Relaxed structures: CdS

Shear strain was applied to CdS between [110] and [001]. The strain is the decrease of the right angle between them, in hundredths of a radian. Only the atoms relaxed in the strained cells.

CdS (F-43m), +1.5% shear strain between [110] and [001], relaxed in r2SCAN (VASP):
{"group": "Cm", "cell": {"a": 7.155, "b": 4.16, "c": 4.16, "beta": 124.69}, "sites": [["Cd", "2a", 0, 0, 0.9976], ["S", "2a", 0.25, 0.5, 0.2524]]}

CdS (F-43m), +3% shear strain between [110] and [001], relaxed in r2SCAN (VASP):
{"group": "Cm", "cell": {"a": 7.104, "b": 4.16, "c": 4.161, "beta": 124.11}, "sites": [["Cd", "2a", 0.0001, 0, 0.9953], ["S", "2a", 0.2499, 0.5, 0.2547]]}

CdS (F-43m), +3% shear strain between [110] and [001], relaxed in PBEsol (Quantum ESPRESSO):
{"group": "Cm", "cell": {"a": 7.044, "b": 4.125, "c": 4.126, "beta": 124.11}, "sites": [["Cd", "2a", 0.0001, 0, 0.9953], ["S", "2a", 0.2499, 0.5, 0.2547]]}

CdS (F-43m), +4.5% shear strain between [110] and [001], relaxed in r2SCAN (VASP):
{"group": "Cm", "cell": {"a": 7.053, "b": 4.16, "c": 4.161, "beta": 123.54}, "sites": [["Cd", "2a", 0.0002, 0, 0.9931], ["S", "2a", 0.2498, 0.5, 0.2569]]}

CdS (F-43m), +4.5% shear strain between [110] and [001], relaxed in PBEsol (Quantum ESPRESSO):
{"group": "Cm", "cell": {"a": 6.994, "b": 4.125, "c": 4.126, "beta": 123.54}, "sites": [["Cd", "2a", 0.0002, 0, 0.9931], ["S", "2a", 0.2498, 0.5, 0.2569]]}
